Relaxed structures: Pb8Se5Te3

The amount of Li in Pb8Se5Te3 was varied, by putting it in place of one Pb atom (site 2 of 4) in cells of 48 and 16 atoms. In each cell the atoms and the lattice relaxed.

Pb8Se5Te3 (R-3m), relaxed in r2SCAN (our DFT code):
{"group": "R-3m", "cell": {"a": 4.463, "c": 87.359}, "sites": [["Pb", "6c", 0, 0, 0.0648], ["Pb", "6c", 0, 0, 0.1892], ["Pb", "6c", 0, 0, 0.3135], ["Pb", "6c", 0, 0, 0.4378], ["Se", "3a", 0, 0, 0], ["Se", "6c", 0, 0, 0.1244], ["Se", "6c", 0, 0, 0.2488], ["Te", "3b", 0, 0, 0.5], ["Te", "6c", 0, 0, 0.3756]]}

Pb8Se5Te3 (R-3m), relaxed in PBEsol (our DFT code):
{"group": "R-3m", "cell": {"a": 4.404, "c": 86.245}, "sites": [["Pb", "6c", 0, 0, 0.0648], ["Pb", "6c", 0, 0, 0.1892], ["Pb", "6c", 0, 0, 0.3136], ["Pb", "6c", 0, 0, 0.4378], ["Se", "3a", 0, 0, 0], ["Se", "6c", 0, 0, 0.1243], ["Se", "6c", 0, 0, 0.2488], ["Te", "3b", 0, 0, 0.5], ["Te", "6c", 0, 0, 0.3756]]}

Pb8Se5Te3 (R-3m), relaxed in BEEF-vdW (VASP):
{"group": "R-3m", "cell": {"a": 4.531, "c": 88.838}, "sites": [["Pb", "6c", 0, 0, 0.0647], ["Pb", "6c", 0, 0, 0.1891], ["Pb", "6c", 0, 0, 0.3135], ["Pb", "6c", 0, 0, 0.4378], ["Se", "3a", 0, 0, 0], ["Se", "6c", 0, 0, 0.1244], ["Se", "6c", 0, 0, 0.2488], ["Te", "3b", 0, 0, 0.5], ["Te", "6c", 0, 0, 0.3756]]}

Pb8Se5Te3 (R-3m), relaxed in r2SCAN+rVV10 (our DFT code):
{"group": "R-3m", "cell": {"a": 4.435, "c": 86.783}, "sites": [["Pb", "6c", 0, 0, 0.0648], ["Pb", "6c", 0, 0, 0.1892], ["Pb", "6c", 0, 0, 0.3136], ["Pb", "6c", 0, 0, 0.4378], ["Se", "3a", 0, 0, 0], ["Se", "6c", 0, 0, 0.1243], ["Se", "6c", 0, 0, 0.2488], ["Te", "3b", 0, 0, 0.5], ["Te", "6c", 0, 0, 0.3756]]}

Li substituting for Pb (site 2 of 4) in Pb8Se5Te3 (R-3m), 4.17% Li, relaxed in r2SCAN (our DFT code):
48
Lattice="-0.0124 -7.6744 -0.0017 -6.6277 3.8265 0.0034 2.2202 -1.2818 -29.2065" pbc="T T T"
Pb -2.202 -3.82 -27.554
Pb -4.386 -0.028 -27.552
Pb -0.01 -0.024 -27.554
Te -2.211 -6.404 -25.514
Te -4.417 -2.572 -25.513
Te 0.007 -2.564 -25.513
Pb 0.005 -5.122 -23.574
Pb -2.198 -1.292 -23.577
Pb -4.407 2.542 -23.571
Se 0.001 -7.676 -21.789
Se -2.21 -3.852 -21.787
Se -4.42 -0.009 -21.786
Pb -4.418 -2.571 -20.056
Pb 0.006 -2.564 -20.057
Pb -2.2 1.27 -20.056
Se -4.423 -5.125 -18.285
Se -0.003 -5.123 -18.287
Se -2.207 -1.286 -18.281
Pb -2.212 -3.841 -16.539
Pb -4.419 -0.009 -16.539
Pb 0.004 -0.005 -16.539
Te -2.216 -6.401 -14.561
Te -4.422 -2.569 -14.559
Te 0.001 -2.561 -14.561
Pb -0.007 -5.115 -12.564
Pb -2.213 -1.283 -12.563
Pb -4.419 2.55 -12.56
Se -0.009 -7.675 -10.845
Se -2.215 -3.844 -10.844
Se -4.417 -0.01 -10.829
Pb -2.221 -6.398 -9.045
Pb -4.428 -2.567 -9.044
Pb -0.012 -2.554 -9.047
Se 0.057 -5.083 -7.322
Se -2.274 -1.248 -7.323
Se -4.415 2.478 -7.319
Li -4.429 -0.004 -5.964
Pb -2.216 -3.84 -5.657
Pb 0 -0.002 -5.657
Te 0.058 -2.594 -3.759
Te -4.427 -2.504 -3.755
Te -2.262 1.245 -3.755
Pb -4.429 -5.068 -1.865
Pb -0.055 -5.146 -1.867
Pb -2.158 -1.315 -1.865
Se -6.637 -3.847 -0.018
Se -2.217 -3.844 -0.02
Se -4.423 -0.007 -0.016

Li substituting for Pb (site 2 of 4) in Pb8Se5Te3 (R-3m), 4.17% Li, relaxed in PBEsol (our DFT code):
48
Lattice="-0.0146 -7.5733 -0.0022 -6.5369 3.7741 0.0045 2.1936 -1.2665 -28.828" pbc="T T T"
Pb -2.171 -3.772 -27.2
Pb -4.323 -0.031 -27.196
Pb -0.008 -0.025 -27.2
Te -2.18 -6.317 -25.201
Te -4.359 -2.544 -25.199
Te 0.013 -2.535 -25.201
Pb 0.007 -5.056 -23.263
Pb -2.166 -1.277 -23.267
Pb -4.343 2.506 -23.258
Se -0.002 -7.577 -21.522
Se -2.179 -3.8 -21.52
Se -4.356 -0.012 -21.518
Pb -4.355 -2.54 -19.791
Pb 0.008 -2.532 -19.792
Pb -2.167 1.25 -19.791
Se -4.364 -5.059 -18.057
Se -0.004 -5.056 -18.059
Se -2.176 -1.271 -18.055
Pb -2.18 -3.794 -16.321
Pb -4.356 -0.012 -16.318
Pb 0.007 -0.006 -16.321
Te -2.187 -6.318 -14.374
Te -4.362 -2.538 -14.372
Te 0 -2.527 -14.373
Pb -0.001 -5.048 -12.387
Pb -2.182 -1.267 -12.386
Pb -4.354 2.508 -12.382
Se -0.011 -7.574 -10.7
Se -2.186 -3.794 -10.697
Se -4.359 -0.011 -10.686
Pb -2.181 -6.313 -8.913
Pb -4.364 -2.545 -8.911
Pb -0.013 -2.52 -8.916
Se 0.056 -5.016 -7.219
Se -2.247 -1.23 -7.217
Se -4.354 2.443 -7.214
Li -4.364 -0.007 -5.787
Pb -2.185 -3.791 -5.577
Pb 0.002 -0.003 -5.577
Te 0.086 -2.577 -3.738
Te -4.368 -2.439 -3.732
Te -2.26 1.211 -3.732
Pb -0.062 -5.082 -1.837
Pb -4.37 -4.996 -1.835
Pb -2.123 -1.302 -1.835
Se -4.363 -0.008 -0.062
Se -0.013 -7.572 -0.036
Se -2.189 -3.793 -0.034

Li substituting for Pb (site 2 of 4) in Pb8Se5Te3 (R-3m), 4.17% Li, relaxed in BEEF-vdW (VASP):
48
Lattice="-0.0126 -7.7935 -0.0019 -6.7305 3.8858 0.0038 2.2561 -1.3025 -29.6935" pbc="T T T"
Pb -2.237 -3.872 -28.023
Pb -4.449 -0.031 -28.021
Pb -0.017 -0.027 -28.023
Te -2.247 -6.501 -25.928
Te -4.488 -2.612 -25.926
Te 0.007 -2.604 -25.928
Pb 0.003 -5.201 -23.978
Pb -2.234 -1.31 -23.985
Pb -4.477 2.583 -23.974
Se -0.001 -7.793 -22.139
Se -2.246 -3.91 -22.137
Se -4.489 -0.008 -22.135
Pb -4.487 -2.61 -20.397
Pb 0.005 -2.603 -20.398
Pb -2.235 1.29 -20.397
Se -4.493 -5.204 -18.571
Se -0.004 -5.201 -18.572
Se -2.242 -1.306 -18.567
Pb -2.245 -3.901 -16.817
Pb -4.487 -0.01 -16.817
Pb 0.004 -0.005 -16.817
Te -2.25 -6.5 -14.789
Te -4.491 -2.609 -14.787
Te 0 -2.6 -14.789
Pb -0.006 -5.196 -12.781
Pb -2.244 -1.304 -12.78
Pb -4.485 2.589 -12.778
Se -0.007 -7.794 -11.014
Se -2.249 -3.905 -11.012
Se -4.484 -0.011 -10.99
Pb -2.248 -6.497 -9.202
Pb -4.492 -2.612 -9.2
Pb -0.008 -2.596 -9.203
Se 0.084 -5.149 -7.417
Se -2.327 -1.257 -7.42
Se -4.481 2.487 -7.413
Li -4.482 -0.013 -6.183
Pb -2.245 -3.901 -5.754
Pb 0.004 -0.005 -5.754
Te 0.072 -2.642 -3.823
Te -4.495 -2.527 -3.82
Te -2.311 1.256 -3.82
Pb -0.072 -5.236 -1.918
Pb -4.496 -5.127 -1.916
Pb -2.175 -1.345 -1.916
Se -0.012 -7.791 -0.011
Se -2.253 -3.902 -0.009
Se -4.492 -0.007 -0.008

Li substituting for Pb (site 2 of 4) in Pb8Se5Te3 (R-3m), 4.17% Li, relaxed in r2SCAN+rVV10 (our DFT code):
48
Lattice="-0.0087 -7.6242 -0.001 -6.5898 3.8046 0.002 2.203 -1.2719 -29.003" pbc="T T T"
Pb -2.193 -3.792 -27.363
Pb -4.366 -0.023 -27.364
Pb -0.015 -0.019 -27.363
Te -2.198 -6.359 -25.348
Te -4.393 -2.551 -25.347
Te 0.008 -2.548 -25.349
Pb 0.001 -5.085 -23.408
Pb -2.19 -1.279 -23.41
Pb -4.387 2.532 -23.406
Se 0.003 -7.625 -21.646
Se -2.196 -3.824 -21.645
Se -4.393 -0.007 -21.645
Pb -2.202 -6.357 -19.915
Pb -4.396 -2.549 -19.914
Pb 0.001 -2.543 -19.914
Se -4.394 -5.089 -18.165
Se -0.001 -5.089 -18.166
Se -2.193 -1.277 -18.162
Pb -2.201 -3.814 -16.42
Pb -4.397 -0.005 -16.421
Pb 0 -0.001 -16.42
Te -4.394 -2.549 -14.46
Te 0 -2.543 -14.459
Te -2.192 1.265 -14.46
Pb -0.006 -5.079 -12.467
Pb -2.203 -1.271 -12.466
Pb -4.397 2.534 -12.465
Se -2.198 -3.816 -10.766
Se -4.393 -0.007 -10.751
Se 0.003 -0.003 -10.766
Pb -2.202 -6.35 -8.972
Pb -4.403 -2.552 -8.971
Pb -0.014 -2.535 -8.971
Se 0.063 -5.048 -7.267
Se -2.267 -1.234 -7.268
Se -4.389 2.459 -7.265
Li -4.398 -0.004 -5.856
Pb -2.204 -3.813 -5.614
Pb -0.002 0.001 -5.614
Te 0.075 -2.586 -3.748
Te -4.399 -2.467 -3.746
Te -2.265 1.229 -3.746
Pb -0.057 -5.112 -1.851
Pb -2.145 -1.305 -1.852
Pb -4.402 -5.029 -1.85
Se -2.2 -3.816 -0.03
Se -4.394 -0.006 -0.044
Se 0.003 -0.001 -0.03

Li substituting for Pb (site 2 of 4) in Pb8Se5Te3 (R-3m), 4.17% Li, relaxed in HSE06 (our DFT code):
48
Lattice="0.0027 -7.6648 0.0025 -6.6419 3.8347 -0.005 2.1975 -1.2688 -29.0502" pbc="T T T"
Pb -2.227 -3.795 -27.407
Pb -4.42 -0.003 -27.411
Pb -0.039 -0.005 -27.407
Te -2.225 -6.377 -25.376
Te -4.441 -2.547 -25.378
Te -0.011 -2.548 -25.375
Pb -2.227 -1.269 -23.461
Pb -4.441 2.563 -23.451
Pb -0.011 -5.102 -23.446
Se -2.223 -3.824 -21.673
Se -4.439 0.009 -21.675
Se -0.012 0.006 -21.673
Pb -4.437 -2.547 -19.952
Pb -2.224 1.284 -19.952
Pb -0.009 -2.549 -19.949
Se -0.007 -5.103 -18.184
Se -2.224 -1.271 -18.187
Se -4.438 2.561 -18.189
Pb -4.434 0.006 -16.452
Pb -2.22 -3.826 -16.45
Pb -0.009 0.004 -16.45
Te -0.007 -2.55 -14.487
Te -4.435 -2.549 -14.489
Te -2.222 1.283 -14.489
Pb -4.433 -5.101 -12.499
Pb -0.008 -5.107 -12.496
Pb -2.217 -1.274 -12.499
Se -0.003 -7.66 -10.792
Se -2.219 -3.829 -10.795
Se -4.434 0.006 -10.788
Pb -0.002 -2.553 -8.997
Pb -4.432 -2.547 -8.999
Pb -2.223 1.28 -8.999
Se 0.057 -5.074 -7.284
Se -2.278 -1.239 -7.288
Se -4.431 2.49 -7.289
Li -4.435 0.006 -5.943
Pb -2.215 -3.827 -5.622
Pb -0.005 0.001 -5.622
Te 0.055 -2.586 -3.733
Te -4.429 -2.49 -3.736
Te -2.271 1.249 -3.736
Pb -0.051 -5.138 -1.854
Pb -4.427 -5.048 -1.856
Pb -2.165 -1.305 -1.856
Se 0.004 -7.664 -0.016
Se -2.212 -3.833 -0.018
Se -4.426 0.001 -0.011

Li substituting for Pb (site 2 of 4) in Pb8Se5Te3 (R-3m), 12.5% Li, relaxed in r2SCAN (our DFT code) (doubtful):
16
Lattice="-4.3839 0 0 2.192 -3.7966 0 2.192 1.2655 28.9804" pbc="T T T"
Pb 0 -2.531 1.499
Te -2.192 -1.266 3.627
Pb 0 0 5.531
Se 0 -2.531 7.344
Pb -2.192 -1.266 9.096
Se 0 0 10.836
Pb 0 -2.531 12.658
Te 2.192 -1.266 14.57
Pb 0 0 16.686
Se 0 -2.531 18.311
Pb 2.192 -1.266 20.276
Se 0 0 21.916
Li 0 -2.531 23.157
Te 2.192 -1.266 25.09
Pb 0 0 26.855
Se 0 -2.531 28.881

Li substituting for Pb (site 2 of 4) in Pb8Se5Te3 (R-3m), 12.5% Li, relaxed in PBEsol (our DFT code):
16
Lattice="-4.3283 0 0 2.1642 -3.7484 0 2.1642 1.2495 28.449" pbc="T T T"
Pb 0 -2.499 1.436
Te -2.164 -1.249 3.49
Pb 0 0 5.41
Se 0 -2.499 7.181
Pb -2.164 -1.249 8.926
Se 0 0 10.656
Pb 0 -2.499 12.439
Te 2.164 -1.249 14.358
Pb 0 0 16.413
Se 0 -2.499 18.053
Pb 2.164 -1.249 19.945
Se 0 0 21.591
Li 0 -2.499 22.794
Te 2.164 -1.249 24.543
Pb 0 0 26.336
Se 0 -2.499 28.247

Li substituting for Pb (site 2 of 4) in Pb8Se5Te3 (R-3m), 12.5% Li, relaxed in BEEF-vdW (VASP):
16
Lattice="-4.4528 0 0 2.2264 -3.8563 0 2.2264 1.2854 29.3554" pbc="T T T"
Pb 0 -2.571 1.488
Te -2.226 -1.285 3.644
Pb 0 0 5.585
Se 0 -2.571 7.434
Pb -2.226 -1.285 9.215
Se 0 0 11.007
Pb 0 -2.571 12.838
Te 2.226 -1.285 14.806
Pb 0 0 16.923
Se 0 -2.571 18.607
Pb 2.226 -1.285 20.566
Se 0 0 22.267
Li 0 -2.571 23.439
Te 2.226 -1.285 25.353
Pb 0 0 27.155
Se 0 -2.571 29.195

Li substituting for Pb (site 2 of 4) in Pb8Se5Te3 (R-3m), 12.5% Li, relaxed in r2SCAN+rVV10 (our DFT code):
16
Lattice="-4.3542 0 0 2.1771 -3.7709 0 2.1771 1.257 28.7499" pbc="T T T"
Pb 0 -2.514 1.475
Te -2.177 -1.257 3.567
Pb 0 0 5.48
Se 0 -2.514 7.271
Pb -2.177 -1.257 9.021
Se 0 0 10.754
Pb 0 -2.514 12.56
Te 2.177 -1.257 14.474
Pb 0 0 16.565
Se 0 -2.514 18.194
Pb 2.177 -1.257 20.131
Se 0 0 21.77
Li 0 -2.514 23.008
Te 2.177 -1.257 24.858
Pb 0 0 26.636
Se 0 -2.514 28.609

Li substituting for Pb (site 2 of 4) in Pb8Se5Te3 (R-3m), 12.5% Li, relaxed in HSE06 (our DFT code):
16
Lattice="-4.3693 0 0 2.1846 -3.7839 0 2.1846 1.2613 28.9302" pbc="T T T"
Pb 0 -2.523 1.491
Te -2.185 -1.261 3.615
Pb 0 0 5.513
Se 0 -2.523 7.319
Pb -2.185 -1.261 9.078
Se 0 0 10.814
Pb 0 -2.523 12.642
Te 2.185 -1.261 14.545
Pb 0 0 16.665
Se 0 -2.523 18.284
Pb 2.185 -1.261 20.259
Se 0 0 21.895
Li 0 -2.523 23.118
Te 2.185 -1.261 25.04
Pb 0 0 26.798
Se 0 -2.523 28.829
